Relaxed structures from a DFT study of C on Ga's site in GaP (F-43m)

They can include metastable forms and reference structures, such as a clean host or a free molecule. Learned potentials proposed many of the starting structures, and made any amorphous part.

A periodic cell (CGa26P27, charge +1), relaxed in r2SCAN:
54
Lattice="-8.178 0 8.178 0 8.178 8.178 -8.178 8.178 0" pbc="T T T"
Ga -2.683 2.69 0.039
Ga -5.487 5.492 0.038
Ga -2.688 0.049 2.688
Ga -5.447 2.73 2.732
Ga -0.04 2.691 2.684
Ga -2.729 5.448 2.733
Ga -8.14 5.491 2.691
Ga -5.488 8.143 2.688
P -4.087 4.086 4.09
P -6.812 6.815 4.103
P -9.536 9.542 4.102
Ga -2.73 2.732 5.448
Ga -5.446 5.448 5.447
Ga -5.489 0.047 5.489
Ga -8.141 2.692 5.494
Ga -10.903 5.459 5.454
Ga -0.035 5.491 5.486
Ga -2.689 8.146 5.489
Ga -8.177 8.179 5.462
Ga -5.455 10.903 5.456
P -6.816 4.101 6.816
P -9.538 6.817 6.819
P -4.101 6.817 6.812
P -12.254 9.541 6.82
P -6.816 9.539 6.819
P -9.539 12.256 6.816
Ga -5.494 2.691 8.137
Ga -2.693 5.492 8.14
Ga -8.178 5.463 8.178
Ga -10.895 8.179 8.18
Ga -5.46 8.179 8.177
Ga -8.178 10.898 8.178
C -8.175 16.335 8.182
P -15.198 9.338 9.333
P -9.344 15.196 9.341
P -9.539 4.101 9.54
P -12.252 6.814 9.544
P -6.817 6.818 9.539
P -9.537 9.539 9.54
P -4.099 9.543 9.537
P -12.263 12.269 9.544
P -6.813 12.253 9.542
Ga -5.454 5.459 10.902
Ga -8.179 8.179 10.896
Ga -10.901 10.904 10.899
P -9.542 6.816 12.257
P -12.268 9.544 12.266
P -6.82 9.542 12.258
P -14.988 12.268 12.272
P -9.544 12.271 12.262
P -12.265 14.995 12.267
P -12.271 12.27 14.992
P -9.331 9.334 15.204
P -15.191 15.198 15.193

A periodic cell (CGa26P27, charge -1), relaxed in r2SCAN:
54
Lattice="-8.178 0 8.178 0 8.178 8.178 -8.178 8.178 0" pbc="T T T"
Ga -2.62 2.622 0.035
Ga -2.767 5.446 2.681
Ga -10.793 8.189 2.653
P -4.113 4.079 4.066
P -6.819 6.848 4.056
P -9.51 9.568 4.078
Ga -2.755 2.702 5.425
Ga -5.5 5.444 5.412
Ga -0.057 5.452 5.425
Ga -8.178 8.187 5.446
Ga -10.889 5.444 5.467
Ga -2.731 8.15 5.45
Ga -8.147 2.621 5.557
Ga -13.702 8.186 5.562
P -6.799 4.077 6.837
P -9.527 6.823 6.829
P -4.137 6.797 6.778
P -6.81 9.549 6.815
P -12.279 9.565 6.847
P -9.577 12.246 6.78
C -0.476 7.632 7.701
Ga -2.757 5.451 8.122
Ga -8.174 5.444 8.183
Ga -10.91 8.186 8.18
Ga -5.457 8.172 8.171
Ga -8.198 10.912 8.158
Ga -5.536 13.708 8.175
Ga -13.622 10.929 8.28
P -9.447 15.087 9.173
P -12.3 6.848 9.538
P -9.542 9.55 9.546
P -4.087 9.521 9.543
P -15.033 9.564 9.503
P -6.825 12.252 9.532
P -9.521 4.079 9.562
P -6.806 6.81 9.551
P -12.228 12.316 9.588
Ga -8.182 13.709 10.819
Ga -8.186 8.172 10.9
Ga -13.654 8.286 10.881
Ga -16.254 10.932 10.915
Ga -10.883 10.927 10.935
Ga -5.465 10.889 10.893
Ga -13.59 13.677 10.945
P -9.578 6.799 12.222
P -6.814 9.52 12.272
P -12.235 9.564 12.301
P -14.945 12.319 12.31
P -9.498 12.261 12.298
P -12.226 15.04 12.307
Ga -13.6 10.928 13.654
P -12.234 12.26 15.039
P -9.396 9.17 15.14
P -15.357 15.087 15.09

A periodic cell (CGa26P27, charge -1, atomic moments summing to 1 μB), relaxed in r2SCAN:
54
Lattice="-8.178 0 8.178 0 8.178 8.178 -8.178 8.178 0" pbc="T T T"
Ga -2.657 2.629 0.043
Ga -2.763 5.444 2.684
P -4.11 4.081 4.069
P -6.828 6.841 4.058
P -9.534 9.545 4.062
Ga -2.754 2.697 5.424
Ga -5.498 5.443 5.415
Ga -8.189 8.189 5.44
Ga -8.138 2.626 5.525
Ga -10.904 5.449 5.453
Ga -0.024 5.471 5.461
Ga -2.716 8.147 5.464
P -6.805 4.073 6.833
P -9.536 6.819 6.82
P -4.127 6.79 6.788
P -12.292 9.543 6.821
P -6.817 9.542 6.811
P -9.571 12.246 6.787
C -0.315 7.836 7.871
Ga -8.18 5.446 8.177
Ga -2.724 5.468 8.153
Ga -10.915 8.188 8.168
Ga -5.46 8.17 8.171
Ga -13.635 10.895 8.245
Ga -8.195 10.906 8.161
P -9.436 15.158 9.246
P -12.296 6.841 9.53
P -6.811 6.804 9.546
P -15.057 9.513 9.476
P -9.544 9.541 9.54
P -6.83 12.264 9.524
P -9.525 4.075 9.553
P -4.098 9.513 9.553
P -12.239 12.295 9.561
Ga -8.197 13.712 10.815
Ga -10.834 16.313 10.84
Ga -8.185 8.171 10.899
Ga -13.659 8.255 10.874
Ga -16.289 10.898 10.898
Ga -10.887 10.922 10.923
Ga -5.468 10.895 10.891
Ga -13.601 13.653 10.934
P -9.567 6.791 12.233
P -6.802 9.51 12.265
P -12.24 9.554 12.295
P -14.974 12.297 12.298
P -9.508 12.26 12.292
P -12.244 15.022 12.286
Ga -13.612 10.924 13.648
Ga -13.691 16.306 13.703
P -12.242 12.261 15.027
P -15.285 15.163 15.109
P -9.381 9.245 15.16
Ga -13.717 13.714 16.335

A periodic cell (CGa26P27, charge -3), relaxed in r2SCAN:
54
Lattice="-8.178 0 8.178 0 8.178 8.178 -8.178 8.178 0" pbc="T T T"
Ga -5.437 2.73 2.742
Ga -8.156 5.509 2.718
P -9.532 9.566 4.04
P -4.075 4.12 4.102
P -6.776 6.871 4.08
Ga -10.929 5.531 5.424
Ga -8.17 8.229 5.423
Ga -10.914 10.866 5.443
Ga -8.193 13.58 5.435
Ga -8.255 2.778 5.514
Ga -5.428 5.521 5.469
P -6.793 4.138 6.823
P -9.537 6.87 6.818
P -4.049 6.855 6.842
P -12.316 9.564 6.823
P -6.792 9.576 6.814
P -9.572 12.225 6.787
C -8.59 14.997 7.764
Ga -10.842 2.777 8.099
Ga -13.635 5.508 8.198
Ga -8.167 5.495 8.189
Ga -10.932 8.228 8.185
Ga -5.411 8.229 8.195
Ga -8.168 10.945 8.187
Ga -10.924 13.582 8.167
Ga -13.704 10.881 8.257
P -9.359 14.869 9.277
P -15.12 9.451 9.414
P -4.039 9.604 9.532
P -9.533 4.138 9.563
P -12.274 6.87 9.579
P -6.795 6.864 9.559
P -9.542 9.576 9.563
P -12.299 12.267 9.565
P -6.782 12.28 9.573
Ga -16.277 10.883 10.83
Ga -10.79 16.312 10.769
Ga -10.885 5.522 10.929
Ga -8.162 8.227 10.943
Ga -13.659 8.34 10.873
Ga -13.599 13.67 10.937
Ga -10.916 10.943 10.95
P -14.969 12.268 12.239
P -9.513 6.856 12.308
P -12.201 9.535 12.334
P -6.826 9.603 12.316
P -9.543 12.344 12.265
P -12.271 15.114 12.263
Ga -13.582 10.944 13.619
Ga -13.765 16.311 13.744
Ga -10.742 8.278 13.793
P -12.265 12.345 14.991
P -9.361 9.554 15.173
P -15.257 14.867 15.175

A periodic cell (CGa26P27, charge -3, atomic moments summing to 0.9 μB), relaxed in r2SCAN:
54
Lattice="-8.178 0 8.178 0 8.178 8.178 -8.178 8.178 0" pbc="T T T"
P -6.825 6.855 4.047
P -9.539 9.559 4.04
P -4.109 4.093 4.07
Ga -2.755 2.693 5.423
Ga -0.005 5.446 5.442
Ga -5.497 5.466 5.421
Ga -8.187 8.21 5.424
P -6.812 4.086 6.824
P -9.53 6.84 6.821
P -4.112 6.797 6.801
P -12.31 9.553 6.816
P -6.808 9.556 6.812
P -9.578 12.247 6.78
C -0.455 7.524 7.734
Ga -2.746 5.436 8.171
Ga -8.174 5.455 8.184
Ga -10.927 8.204 8.169
Ga -5.436 8.187 8.181
Ga -8.192 10.925 8.165
Ga -13.656 10.904 8.26
P -9.436 15.068 9.199
P -9.538 4.091 9.544
P -12.308 6.855 9.532
P -15.081 9.523 9.453
P -9.543 9.552 9.549
P -4.061 9.55 9.53
P -6.821 12.277 9.533
P -6.802 6.823 9.556
P -12.259 12.276 9.578
Ga -8.219 13.722 10.801
Ga -10.802 16.277 10.791
Ga -10.935 5.469 10.864
Ga -8.177 8.185 10.924
Ga -13.656 8.313 10.875
Ga -16.273 10.916 10.875
Ga -5.464 10.883 10.894
Ga -13.582 13.671 10.95
Ga -10.881 10.939 10.953
P -9.557 6.8 12.252
P -6.82 9.541 12.298
P -12.207 9.554 12.331
P -14.956 12.287 12.279
P -9.492 12.295 12.29
P -12.234 15.068 12.284
Ga -10.911 13.641 13.624
Ga -10.822 8.197 13.72
Ga -13.583 10.945 13.653
Ga -13.733 16.262 13.734
Ga -8.235 10.793 13.761
P -12.254 12.307 15.044
P -15.338 15.078 15.112
P -9.285 9.15 15.263
Ga -10.782 10.809 16.285
Ga -13.739 13.733 16.309

A periodic cell (CGa26P27, charge -2, atomic moments summing to 0.5 μB), relaxed in r2SCAN:
54
Lattice="-8.178 0 8.178 0 8.178 8.178 -8.178 8.178 0" pbc="T T T"
Ga -2.633 2.608 0.037
P -6.831 6.849 4.049
P -4.113 4.082 4.07
P -9.529 9.554 4.058
Ga -2.752 2.694 5.425
Ga -5.504 5.451 5.412
Ga -0.02 5.461 5.448
Ga -8.187 8.197 5.437
Ga -8.143 2.604 5.548
Ga -10.895 5.444 5.457
Ga -2.722 8.158 5.458
P -6.799 4.075 6.835
P -9.532 6.826 6.827
P -4.13 6.792 6.786
P -6.81 9.548 6.813
P -12.297 9.553 6.826
P -9.577 12.25 6.78
C -0.5 7.638 7.69
Ga -8.173 5.447 8.182
Ga -2.741 5.455 8.153
Ga -10.918 8.199 8.172
Ga -5.452 8.173 8.177
Ga -8.193 10.92 8.161
Ga -13.631 10.905 8.274
P -9.448 15.126 9.173
P -12.302 6.845 9.524
P -15.068 9.537 9.466
P -9.54 9.55 9.547
P -6.824 12.275 9.527
P -9.523 4.08 9.557
P -6.802 6.804 9.558
P -4.084 9.506 9.565
P -12.242 12.296 9.574
Ga -8.222 13.74 10.796
Ga -10.793 16.278 10.831
Ga -10.944 5.45 10.859
Ga -8.18 8.174 10.908
Ga -13.673 8.283 10.856
Ga -16.263 10.909 10.902
Ga -10.889 10.927 10.936
Ga -5.469 10.888 10.891
Ga -13.584 13.658 10.953
P -9.568 6.792 12.233
P -6.791 9.503 12.28
P -12.249 9.553 12.292
P -14.962 12.298 12.298
P -9.497 12.256 12.299
P -12.227 15.033 12.302
Ga -13.599 10.931 13.65
Ga -13.699 16.271 13.743
P -12.227 12.258 15.039
P -9.395 9.188 15.148
P -15.355 15.132 15.099
Ga -13.731 13.741 16.304

A periodic cell (CGa26P27, atomic moments summing to 0.5 μB), relaxed in r2SCAN:
54
Lattice="-8.178 0 8.178 0 8.178 8.178 -8.178 8.178 0" pbc="T T T"
Ga -2.669 2.678 0.04
Ga -5.449 2.737 2.729
Ga -0.021 2.682 2.683
Ga -8.176 5.513 2.68
Ga -2.724 5.457 2.732
Ga -5.497 8.158 2.679
P -4.083 4.093 4.092
P -6.816 6.818 4.1
P -9.544 9.54 4.095
Ga -8.14 2.682 5.506
Ga -2.721 2.738 5.456
Ga -10.904 5.454 5.452
Ga -5.444 5.456 5.452
Ga -13.664 8.173 5.491
Ga -8.177 8.188 5.459
Ga -2.67 8.154 5.508
P -6.809 4.103 6.822
P -9.536 6.818 6.818
P -4.091 6.816 6.825
P -12.258 9.54 6.811
P -6.811 9.545 6.819
P -9.532 12.277 6.823
Ga -5.493 2.682 8.155
Ga -13.673 5.512 8.182
Ga -8.173 5.466 8.182
Ga -2.675 5.513 8.186
C -16.344 8.175 8.181
Ga -10.894 8.188 8.178
Ga -5.452 8.187 8.182
Ga -8.175 10.908 8.18
P -15.197 9.358 9.329
P -9.371 15.216 9.369
P -9.532 4.102 9.546
P -12.253 6.819 9.539
P -6.809 6.82 9.546
P -9.535 9.546 9.545
P -12.267 12.265 9.542
P -6.814 12.274 9.541
P -4.09 9.54 9.553
Ga -8.173 8.187 10.903
Ga -10.901 10.912 10.91
Ga -13.623 13.632 10.911
Ga -10.865 16.349 10.869
P -9.53 6.817 12.266
P -12.26 9.537 12.274
P -6.804 9.54 12.267
P -14.991 12.266 12.268
P -9.531 12.264 12.278
P -12.264 14.995 12.271
Ga -13.623 10.913 13.633
Ga -8.17 5.514 13.682
P -12.254 12.262 15.004
P -9.315 9.344 15.218
P -15.161 15.22 15.168

A periodic cell (CGa26P27, atomic moments summing to 0.5 μB), relaxed in r2SCAN:
54
Lattice="-8.178 0 8.178 0 8.178 8.178 -8.178 8.178 0" pbc="T T T"
Ga -2.668 2.64 0.077
Ga -5.526 5.504 0.06
Ga -0.061 2.637 2.68
Ga -5.448 2.731 2.728
Ga -2.733 5.445 2.745
Ga -5.526 8.125 2.688
P -4.089 4.084 4.101
P -6.849 6.783 4.106
P -9.574 9.499 4.104
Ga -5.483 0.026 5.498
Ga -8.152 2.683 5.507
Ga -5.448 5.456 5.459
Ga -0.045 5.507 5.539
Ga -2.674 8.12 5.546
Ga -8.191 8.165 5.47
Ga -10.892 10.914 5.46
Ga -5.471 10.883 5.484
P -6.81 4.096 6.824
P -9.552 6.799 6.836
P -12.252 9.548 6.823
P -6.834 9.516 6.847
P -4.096 6.781 6.864
P -9.563 12.266 6.865
C -7.999 0.131 8.026
Ga -5.491 2.687 8.164
Ga -8.177 5.45 8.188
Ga -10.903 8.181 8.187
Ga -5.462 8.163 8.203
Ga -8.19 10.894 8.2
Ga -10.913 13.626 8.271
P -15.171 9.356 9.282
P -9.506 15.052 9.511
P -9.541 4.089 9.558
P -12.259 6.811 9.555
P -6.822 6.795 9.569
P -9.555 9.534 9.568
P -4.092 9.498 9.584
P -12.319 12.215 9.589
P -6.851 12.262 9.578
Ga -8.177 8.179 10.914
Ga -10.932 10.877 10.948
Ga -8.256 13.628 10.92
Ga -10.922 16.266 10.93
Ga -13.665 13.598 10.951
P -9.542 6.81 12.275
P -12.286 9.497 12.307
P -6.81 9.544 12.268
P -15.036 12.232 12.305
P -9.572 12.216 12.334
P -12.317 14.95 12.336
Ga -10.932 13.598 13.681
P -12.29 12.234 15.05
P -9.271 9.349 15.199
P -15.15 15.264 15.169

A periodic cell (CGa26P27, atomic moments summing to 0.5 μB), relaxed in r2SCAN:
54
Lattice="-8.178 0 8.178 0 8.178 8.178 -8.178 8.178 0" pbc="T T T"
Ga -5.521 5.501 0.038
Ga -2.662 2.626 0.052
Ga -0.061 2.624 2.649
Ga -2.727 5.44 2.718
Ga -5.529 8.116 2.656
P -4.082 4.085 4.077
P -6.85 6.775 4.078
P -9.571 9.483 4.073
Ga -2.699 2.734 5.426
Ga -5.444 5.458 5.434
Ga -8.187 8.158 5.446
Ga -5.472 0.03 5.463
Ga -8.145 2.685 5.472
Ga -0.046 5.504 5.515
Ga -2.667 8.111 5.521
Ga -5.468 10.875 5.457
P -6.806 4.092 6.798
P -9.555 6.789 6.806
P -4.089 6.776 6.843
P -12.237 9.542 6.789
P -6.832 9.512 6.822
P -9.56 12.264 6.844
C -7.923 0.2 7.924
Ga -5.474 2.685 8.13
Ga -8.175 5.447 8.163
Ga -10.897 8.174 8.164
Ga -5.457 8.16 8.178
Ga -8.186 10.891 8.179
Ga -10.921 13.61 8.258
P -15.159 9.36 9.236
P -9.538 4.08 9.529
P -12.254 6.806 9.532
P -6.821 6.791 9.544
P -9.55 9.526 9.545
P -9.531 15.005 9.519
P -4.087 9.489 9.563
P -12.323 12.2 9.568
P -6.851 12.264 9.554
Ga -8.172 8.175 10.894
Ga -10.936 10.861 10.921
Ga -5.438 10.914 10.874
Ga -13.672 13.583 10.922
Ga -8.268 13.61 10.91
Ga -10.931 16.241 10.914
P -9.54 6.804 12.249
P -6.8 9.546 12.234
P -12.287 9.483 12.28
P -15.04 12.222 12.281
P -9.578 12.196 12.313
P -12.329 14.934 12.315
Ga -10.937 13.583 13.654
P -12.29 12.222 15.028
P -15.137 15.275 15.133
P -9.252 9.351 15.162

A periodic cell (CGa26P27, charge -1), relaxed in r2SCAN:
54
Lattice="-8.178 0 8.178 0 8.178 8.178 -8.178 8.178 0" pbc="T T T"
Ga -2.691 2.716 0.035
C -0.408 0.374 0.447
Ga -8.16 5.54 2.646
Ga -5.53 8.164 2.649
Ga -2.717 0.044 2.739
Ga -0.011 2.723 2.716
Ga -5.479 2.77 2.745
P -4.088 4.113 4.107
P -6.815 6.824 4.107
P -9.551 9.583 4.125
Ga -2.727 2.767 5.492
Ga -5.446 5.467 5.467
Ga -8.183 8.201 5.459
Ga -8.112 2.625 5.556
Ga -2.617 8.151 5.556
P -6.807 4.101 6.84
P -9.531 6.811 6.812
P -4.087 6.827 6.838
P -12.266 9.512 6.792
P -6.796 9.55 6.814
P -9.488 12.3 6.805
Ga -5.528 2.619 8.147
Ga -8.182 5.466 8.201
Ga -10.902 8.177 8.177
Ga -5.439 8.209 8.203
Ga -8.161 10.919 8.181
Ga -10.798 13.72 8.171
P -15.328 9.403 9.409
P -9.422 15.353 9.444
P -12.277 6.808 9.522
P -6.792 6.816 9.549
P -9.519 9.531 9.534
P -12.239 12.243 9.507
P -6.789 12.307 9.509
P -9.551 4.126 9.574
P -4.107 9.584 9.579
Ga -10.908 5.499 10.93
Ga -8.162 8.182 10.917
Ga -10.886 10.899 10.904
Ga -13.593 13.606 10.882
P -14.949 12.229 12.228
P -12.209 14.954 12.227
P -9.492 6.802 12.295
P -12.232 9.503 12.268
P -6.772 9.51 12.286
P -9.486 12.237 12.268
Ga -13.588 10.891 13.611
Ga -16.219 13.644 13.632
Ga -10.867 13.601 13.612
Ga -13.596 16.241 13.615
P -12.208 12.227 14.979
P -14.99 15.049 15.001
P -9.377 9.394 15.347
Ga -13.615 13.653 16.241

A periodic cell (CGa26P27, charge -3), relaxed in r2SCAN:
54
Lattice="-8.178 0 8.178 0 8.178 8.178 -8.178 8.178 0" pbc="T T T"
Ga -2.328 2.555 0.326
P -6.892 6.795 4.033
P -4.109 4.133 4.084
P -9.556 9.554 4.095
Ga -5.51 5.493 5.429
Ga -8.186 8.171 5.443
Ga -2.738 2.751 5.455
P -6.892 4.096 6.739
P -9.559 6.803 6.816
P -4.086 6.778 6.834
P -12.305 9.548 6.782
P -6.795 9.514 6.832
P -9.54 12.29 6.822
Ga -5.573 2.728 8.114
Ga -8.187 5.457 8.195
Ga -10.959 8.179 8.165
Ga -5.41 8.16 8.199
Ga -8.174 10.906 8.173
C -8.811 1.556 8.265
Ga -10.912 13.608 8.272
P -15.521 9.827 9.233
P -12.394 6.886 9.514
P -9.552 9.517 9.529
P -12.328 12.165 9.534
P -6.788 12.27 9.507
P -9.492 14.972 9.467
P -6.773 6.781 9.557
P -4.005 9.477 9.588
P -9.571 4.313 9.717
Ga -13.976 8.316 10.69
Ga -5.389 10.909 10.827
Ga -8.164 8.163 10.896
Ga -10.968 10.822 10.942
Ga -13.6 13.578 10.944
Ga -8.273 13.584 10.861
Ga -10.819 16.218 10.894
Ga -8.206 2.885 11.002
Ga -11.001 5.652 10.967
P -12.345 9.422 12.24
P -6.681 9.498 12.159
P -9.534 6.876 12.328
P -9.515 12.125 12.275
P -12.193 14.899 12.31
P -14.938 12.273 12.388
Ga -8.118 10.693 13.581
Ga -13.616 16.252 13.617
Ga -13.513 10.863 13.682
Ga -10.855 13.477 13.671
Ga -16.287 13.726 13.709
Ga -10.831 8.265 13.778
P -8.836 8.87 14.914
P -12.027 12.043 15.124
P -14.981 15.087 15.088
Ga -13.561 13.578 16.234

A periodic cell (CGa26P27, charge -3), relaxed in r2SCAN:
54
Lattice="-8.178 0 8.178 0 8.178 8.178 -8.178 8.178 0" pbc="T T T"
Ga -8.213 5.594 2.628
Ga -5.438 2.724 2.738
P -4.089 4.117 4.091
P -6.809 6.874 4.06
P -9.513 9.571 4.064
Ga -2.737 2.708 5.439
Ga -5.483 5.486 5.441
Ga -8.158 8.23 5.447
Ga -10.883 5.474 5.47
Ga -8.171 13.64 5.468
Ga -8.172 2.618 5.565
P -6.795 4.104 6.839
P -4.095 6.817 6.818
P -9.511 6.862 6.839
P -12.286 9.566 6.84
P -6.782 9.577 6.834
P -9.555 12.251 6.801
C -0.489 7.572 7.699
Ga -13.725 5.598 8.132
Ga -10.796 2.627 8.179
Ga -8.156 5.475 8.2
Ga -10.902 8.227 8.196
Ga -5.418 8.203 8.203
Ga -8.161 10.944 8.197
Ga -10.895 13.634 8.182
Ga -13.632 10.919 8.274
P -9.397 15.108 9.186
P -12.292 6.872 9.542
P -15.076 9.543 9.451
P -9.517 4.106 9.561
P -6.784 6.835 9.576
P -4.049 9.54 9.585
P -9.521 9.575 9.577
P -12.246 12.301 9.586
P -6.794 12.304 9.559
Ga -10.761 16.253 10.833
Ga -10.916 5.485 10.873
Ga -8.155 8.203 10.946
Ga -13.653 8.327 10.874
Ga -16.255 10.923 10.896
Ga -10.872 10.963 10.964
Ga -13.565 13.68 10.97
P -9.543 6.816 12.266
P -6.766 9.537 12.31
P -12.211 9.576 12.324
P -14.948 12.305 12.292
P -9.476 12.302 12.31
P -12.212 15.062 12.318
Ga -10.834 8.208 13.705
Ga -13.569 10.966 13.663
Ga -13.7 16.245 13.781
P -12.22 12.305 15.056
P -9.318 9.19 15.224
P -15.35 15.116 15.15

A periodic cell (CGa63P64, charge +1), relaxed in r2SCAN:
128
Lattice="-10.904 0 10.904 0 10.904 10.904 -10.904 10.904 0" pbc="T T T"
Ga -2.672 2.672 0.037
Ga -5.452 5.452 0.003
Ga -8.23 8.23 0.036
Ga -2.673 0.04 2.672
Ga -5.457 2.731 2.731
Ga -0.038 2.673 2.672
Ga -8.173 5.448 2.731
Ga -2.732 5.457 2.731
Ga -10.87 8.23 2.675
Ga -5.448 8.172 2.732
Ga -8.23 10.871 2.675
P -4.09 4.088 4.09
P -6.814 6.813 4.091
P -9.54 9.54 4.098
P -12.266 12.267 4.099
Ga -8.173 2.731 5.447
Ga -13.628 8.183 5.447
Ga -2.732 8.172 5.447
Ga -8.182 13.628 5.448
Ga -5.453 0.001 5.452
Ga -2.732 2.731 5.457
Ga -10.901 5.452 5.452
Ga -5.452 5.451 5.453
Ga -0.003 5.452 5.452
Ga -8.173 8.172 5.456
Ga -10.903 10.903 5.46
Ga -5.452 10.899 5.452
P -6.815 4.088 6.815
P -9.544 6.816 6.817
P -4.09 6.813 6.814
P -12.267 9.54 6.816
P -6.818 9.543 6.817
P -14.992 12.262 6.817
P -9.541 12.267 6.816
P -12.264 14.99 6.817
Ga -8.233 0.04 8.232
Ga -10.868 2.673 8.232
Ga -5.448 2.731 8.173
Ga -13.628 5.447 8.18
Ga -2.732 5.447 8.173
Ga -8.173 5.457 8.173
Ga -16.362 8.183 8.181
Ga -10.905 8.181 8.181
Ga -5.457 8.172 8.172
Ga -0.037 8.23 8.23
Ga -13.627 10.903 8.181
Ga -8.182 10.904 8.181
Ga -2.675 10.87 8.23
Ga -10.904 13.627 8.181
Ga -5.448 13.628 8.181
Ga -8.182 16.361 8.181
P -9.542 4.098 9.541
P -12.268 6.816 9.54
P -6.817 6.816 9.545
P -14.992 9.54 9.542
P -9.543 9.541 9.543
P -4.099 9.541 9.539
P -17.709 12.267 9.542
P -12.266 12.265 9.542
P -6.817 12.267 9.54
P -14.991 14.99 9.545
P -9.541 14.991 9.541
P -12.268 17.709 9.541
Ga -8.234 2.672 10.866
Ga -10.905 5.461 10.904
Ga -5.453 5.452 10.902
Ga -13.627 8.181 10.904
Ga -8.181 8.181 10.904
Ga -2.675 8.231 10.867
Ga -16.348 10.904 10.905
Ga -10.904 10.904 10.904
Ga -5.461 10.904 10.903
Ga -13.627 13.627 10.905
Ga -8.182 13.627 10.903
Ga -10.904 16.348 10.904
C -10.904 21.798 10.905
P -20.653 12.059 12.059
P -12.062 20.65 12.061
P -12.267 4.098 12.267
P -14.991 6.817 12.264
P -9.541 6.815 12.268
P -17.71 9.541 12.269
P -12.266 9.542 12.266
P -6.816 9.54 12.267
P -14.992 12.267 12.268
P -9.542 12.265 12.266
P -4.1 12.267 12.266
P -17.754 14.957 12.26
P -12.267 14.991 12.267
P -6.818 14.99 12.264
P -9.541 17.709 12.268
P -14.957 17.755 12.261
Ga -8.181 5.447 13.627
Ga -10.904 8.181 13.627
Ga -5.447 8.182 13.627
Ga -13.627 10.905 13.626
Ga -8.181 10.903 13.627
Ga -16.361 13.628 13.626
Ga -10.905 13.627 13.627
Ga -13.627 16.361 13.626
P -12.264 6.816 14.991
P -14.991 9.543 14.99
P -9.541 9.54 14.992
P -17.754 12.262 14.959
P -12.268 12.267 14.992
P -6.817 12.263 14.992
P -20.452 14.958 14.959
P -14.994 14.994 14.993
P -9.544 14.99 14.991
P -17.719 17.72 14.994
P -12.262 17.754 14.957
P -14.957 20.452 14.957
Ga -10.906 10.904 16.348
Ga -8.181 8.182 16.362
Ga -13.627 13.628 16.36
Ga -16.357 16.357 16.356
P -12.269 9.541 17.71
P -9.543 12.268 17.709
P -17.719 14.994 17.719
P -14.994 17.72 17.719
P -14.959 12.261 17.753
P -12.261 14.958 17.753
P -20.451 17.754 17.755
P -17.756 20.453 17.756
P -14.959 14.958 20.452
P -17.755 17.754 20.451
P -12.06 12.059 20.654
P -20.651 20.65 20.651

A periodic cell (CGa63P64, charge -1), relaxed in r2SCAN:
128
Lattice="-10.904 0 10.904 0 10.904 10.904 -10.904 10.904 0" pbc="T T T"
Ga -2.597 2.612 0.04
Ga -8.284 8.294 0.019
Ga -2.597 0.027 2.624
Ga -10.886 8.294 2.619
Ga -5.446 2.725 2.725
Ga -8.18 5.457 2.724
P -4.086 4.087 4.088
P -6.818 6.818 4.086
P -9.522 9.584 4.06
P -12.222 12.295 4.068
Ga -5.457 5.449 5.447
Ga -13.616 8.189 5.444
Ga -8.195 8.194 5.429
Ga -2.74 8.166 5.43
Ga -10.894 10.914 5.441
Ga -13.618 13.618 5.436
Ga -8.179 2.725 5.458
Ga -10.903 5.455 5.46
Ga -16.351 10.902 5.457
P -6.816 4.086 6.818
P -9.534 6.818 6.817
P -4.096 6.806 6.808
P -6.822 9.542 6.804
P -12.254 9.551 6.816
P -14.99 12.27 6.818
P -9.53 12.277 6.816
P -12.264 14.988 6.806
Ga -13.609 5.434 8.199
Ga -8.19 5.437 8.19
Ga -2.738 5.43 8.166
Ga -16.364 8.189 8.192
Ga -10.902 8.179 8.181
Ga -5.474 8.165 8.164
Ga -0.03 8.178 8.175
Ga -13.628 10.904 8.18
Ga -8.173 10.909 8.177
Ga -2.719 10.877 8.185
Ga -16.371 13.618 8.19
Ga -10.899 13.633 8.177
Ga -8.279 0.027 8.307
Ga -10.865 2.612 8.306
P -6.819 6.805 9.545
P -9.534 9.542 9.544
P -4.115 9.519 9.518
P -12.264 12.27 9.544
P -6.806 12.268 9.544
P -15.002 14.988 9.544
P -9.537 14.998 9.542
P -12.291 17.696 9.517
P -9.51 4.066 9.585
P -12.251 6.813 9.557
P -14.992 9.551 9.554
P -17.739 12.295 9.586
C -0.476 10.397 10.428
Ga -10.891 5.437 10.918
Ga -16.348 5.455 10.905
Ga -13.627 8.179 10.906
Ga -8.174 8.176 10.911
Ga -2.731 8.177 10.874
Ga -16.366 10.914 10.914
Ga -10.902 10.903 10.905
Ga -5.444 10.895 10.898
Ga -13.631 13.633 10.908
Ga -8.176 13.63 10.902
Ga -16.338 16.374 10.92
Ga -10.914 16.363 10.894
Ga -19.08 13.632 11.032
P -12.147 20.563 11.907
P -20.478 12.253 12.233
P -12.224 4.066 12.299
P -14.991 6.819 12.274
P -9.527 6.812 12.281
P -12.263 9.542 12.274
P -6.806 9.541 12.273
P -17.747 9.584 12.287
P -14.991 12.277 12.278
P -9.539 12.267 12.269
P -4.084 12.259 12.27
P -17.675 15.034 12.303
P -12.266 14.998 12.271
P -6.813 14.993 12.266
P -14.975 17.738 12.279
P -9.545 17.719 12.263
Ga -13.619 5.437 13.619
Ga -16.378 8.194 13.613
Ga -10.897 8.176 13.635
Ga -13.631 10.909 13.635
Ga -8.176 10.902 13.632
Ga -19.093 11.03 13.619
Ga -21.68 13.632 13.632
Ga -10.906 13.63 13.632
Ga -13.61 16.38 13.642
Ga -16.325 19.105 13.645
Ga -16.329 13.656 13.663
Ga -19.048 16.383 13.664
P -12.263 6.806 14.99
P -15.004 9.542 14.987
P -9.535 9.54 15.002
P -17.68 12.293 15.032
P -12.264 12.268 15.002
P -6.812 12.265 14.995
P -20.409 15.034 15.037
P -14.953 15.014 15.022
P -9.542 14.993 14.995
P -17.687 17.756 15.025
P -12.234 17.779 14.952
P -14.922 20.482 14.953
Ga -16.338 10.915 16.374
Ga -10.91 10.895 16.364
Ga -13.605 13.638 16.39
Ga -19.049 13.656 16.383
Ga -21.792 16.375 16.375
Ga -16.332 16.373 16.38
Ga -19.066 19.105 16.387
P -12.289 9.52 17.694
P -14.97 12.271 17.742
P -9.538 12.259 17.725
P -20.433 17.739 17.738
P -14.97 17.73 17.742
P -12.224 14.942 17.792
P -17.69 15.015 17.759
P -17.758 20.481 17.79
Ga -16.323 13.639 19.107
Ga -19.07 16.381 19.102
P -14.92 14.942 20.488
P -17.759 17.779 20.479
P -12.129 11.91 20.583
P -20.803 20.564 20.567
